Relaxed structures: NbWCN

In NbWCN, every N atom was replaced by O, P or As. Each began in the structure of NbWCN, and the atoms and the lattice relaxed within its symmetry.

NbWCN (Pmma), relaxed in r2SCAN (VASP):
{"group": "Pmma", "cell": {"a": 5.548, "b": 2.961, "c": 5.126}, "sites": [["C", "2c", 0, 0, 0.5], ["N", "2b", 0, 0.5, 0], ["Nb", "2f", 0.25, 0.5, 0.6729], ["W", "2e", 0.25, 0, 0.1794]]}

NbWCN (Pmma), relaxed in PBEsol (VASP):
{"group": "Pmma", "cell": {"a": 5.485, "b": 2.949, "c": 5.108}, "sites": [["C", "2c", 0, 0, 0.5], ["N", "2b", 0, 0.5, 0], ["Nb", "2f", 0.25, 0.5, 0.6731], ["W", "2e", 0.25, 0, 0.1788]]}

NbWCO (Pmma), unstable to distortion according to a learned potential, relaxed in PBEsol (VASP):
{"group": "Pmma", "cell": {"a": 5.52, "b": 3.008, "c": 5.247}, "sites": [["C", "2c", 0, 0, 0.5], ["Nb", "2f", 0.25, 0.5, 0.6783], ["O", "2b", 0, 0.5, 0], ["W", "2e", 0.25, 0, 0.2223]]}

NbWCP (Pmma), unstable to distortion according to a learned potential, relaxed in PBEsol (VASP):
{"group": "Pmma", "cell": {"a": 5.584, "b": 3.159, "c": 5.851}, "sites": [["C", "2c", 0, 0, 0.5], ["Nb", "2f", 0.25, 0.5, 0.6408], ["P", "2b", 0, 0.5, 0], ["W", "2e", 0.25, 0, 0.2327]]}

NbWCAs (Pmma), unstable to distortion according to a learned potential, relaxed in PBEsol (VASP):
{"group": "Pmma", "cell": {"a": 5.393, "b": 3.157, "c": 6.567}, "sites": [["As", "2b", 0, 0.5, 0], ["C", "2c", 0, 0, 0.5], ["Nb", "2f", 0.25, 0.5, 0.6288], ["W", "2e", 0.25, 0, 0.2697]]}

NbWCO (Pmma), held on the lattice of NbWCN, relaxed in r2SCAN (VASP):
{"group": "Pmma", "cell": {"a": 5.548, "b": 2.961, "c": 5.126}, "sites": [["C", "2c", 0, 0, 0.5], ["Nb", "2f", 0.25, 0.5, 0.6729], ["O", "2b", 0, 0.5, 0], ["W", "2e", 0.25, 0, 0.2136]]}

NbWCO (Pmma), held on the lattice of NbWCN, relaxed in PBEsol (VASP):
{"group": "Pmma", "cell": {"a": 5.485, "b": 2.949, "c": 5.108}, "sites": [["C", "2c", 0, 0, 0.5], ["Nb", "2f", 0.25, 0.5, 0.6743], ["O", "2b", 0, 0.5, 0], ["W", "2e", 0.25, 0, 0.2114]]}
